Relaxed structures: VCoSi

Films of VCoSi with (010) faces were cut to different thicknesses. Each has the bulk's composition, and bare surfaces. The in-plane lattice was held at the bulk's, and all atoms relaxed.

VCoSi (Pnma), relaxed in PBE (VASP):
{"group": "Pnma", "cell": {"a": 5.959, "b": 3.551, "c": 6.826}, "sites": [["Co", "4c", 0.1429, 0.25, 0.561], ["Si", "4c", 0.233, 0.75, 0.3761], ["V", "4c", 0.025, 0.25, 0.1779]]}

The (010) surface of VCoSi (Pnma), 3.6 Å film, relaxed in PBE (VASP):
12
Lattice="6.8257 0 0 0 5.9585 0 0 0 14.7758" pbc="T T F"
Si 6.476 1.772 6.203
Si 3.762 4.751 6.203
Co 3.966 1.266 6.444
Co 6.272 4.245 6.444
V 1.905 2.876 7.013
V 1.508 5.855 7.013
V 5.318 0.104 7.763
V 4.921 3.083 7.763
Co 0.554 1.713 8.332
Co 2.859 4.693 8.332
Si 3.063 1.207 8.573
Si 0.349 4.187 8.573

The (010) surface of VCoSi (Pnma), 5.3 Å film, relaxed in PBE (VASP):
18
Lattice="6.8257 0 0 0 5.9585 0 0 0 16.5517" pbc="T T F"
Si 6.269 1.558 6.278
Si 3.969 4.537 6.278
Co 4.061 0.843 6.503
Co 6.177 3.822 6.503
V 1.49 0.064 6.66
V 1.922 3.044 6.66
V 5.442 0.083 8.276
Si 2.848 1.442 8.276
Co 0.489 2.094 8.276
V 4.796 3.062 8.276
Si 0.565 4.421 8.276
Co 2.924 5.073 8.276
V 1.49 0.064 9.892
V 1.922 3.044 9.892
Co 4.061 0.843 10.048
Co 6.177 3.822 10.048
Si 6.269 1.558 10.274
Si 3.969 4.537 10.274

The (010) surface of VCoSi (Pnma), 7.1 Å film, relaxed in PBE (VASP):
24
Lattice="6.8257 0 0 0 5.9585 0 0 0 18.3275" pbc="T T F"
Si 6.269 1.582 6.277
Si 3.97 4.562 6.277
V 1.49 0.075 6.602
Co 3.934 0.945 6.627
V 1.923 3.054 6.602
Co 6.304 3.924 6.627
V 4.677 2.831 8.02
V 5.562 5.81 8.02
Co 0.445 2.174 8.266
Co 2.968 5.153 8.266
Si 2.571 1.455 8.376
Si 0.842 4.434 8.376
Si 5.984 1.525 9.951
Si 4.255 4.504 9.951
Co 3.858 0.805 10.062
Co 6.38 3.784 10.062
V 1.264 0.149 10.307
V 2.149 3.128 10.307
Co 0.521 2.035 11.701
V 4.903 2.905 11.725
Co 2.892 5.014 11.701
V 5.336 5.884 11.725
Si 2.856 1.397 12.05
Si 0.557 4.376 12.05
